Relaxed structures: ZrGeO4

Hydrostatic pressure was applied to ZrGeO4. The atoms and the lattice relaxed at each pressure.

ZrGeO4 (Cmmm), at 1.5 GPa, relaxed in PBEsol (VASP):
{"group": "Cmmm", "cell": {"a": 6.521, "b": 6.66, "c": 3.055}, "sites": [["Ge", "2d", 0, 0, 0.5], ["O", "4h", 0.211, 0.5, 0.5], ["O", "4i", 0, 0.1836, 0], ["Zr", "2b", 0, 0.5, 0]]}

ZrGeO4 (Cmmm), at 3 GPa, relaxed in PBEsol (VASP):
{"group": "Cmmm", "cell": {"a": 6.505, "b": 6.643, "c": 3.051}, "sites": [["Ge", "2d", 0, 0, 0.5], ["O", "4h", 0.2112, 0.5, 0.5], ["O", "4i", 0, 0.1837, 0], ["Zr", "2b", 0, 0.5, 0]]}

ZrGeO4 (Cmmm), at 4.5 GPa, relaxed in PBEsol (VASP):
{"group": "Cmmm", "cell": {"a": 6.49, "b": 6.626, "c": 3.046}, "sites": [["Ge", "2d", 0, 0, 0.5], ["O", "4h", 0.2114, 0.5, 0.5], ["O", "4i", 0, 0.1838, 0], ["Zr", "2b", 0, 0.5, 0]]}

ZrGeO4 (Cmmm), at 6 GPa, relaxed in PBEsol (VASP):
{"group": "Cmmm", "cell": {"a": 6.475, "b": 6.609, "c": 3.041}, "sites": [["Ge", "2d", 0, 0, 0.5], ["O", "4h", 0.2116, 0.5, 0.5], ["O", "4i", 0, 0.1839, 0], ["Zr", "2b", 0, 0.5, 0]]}
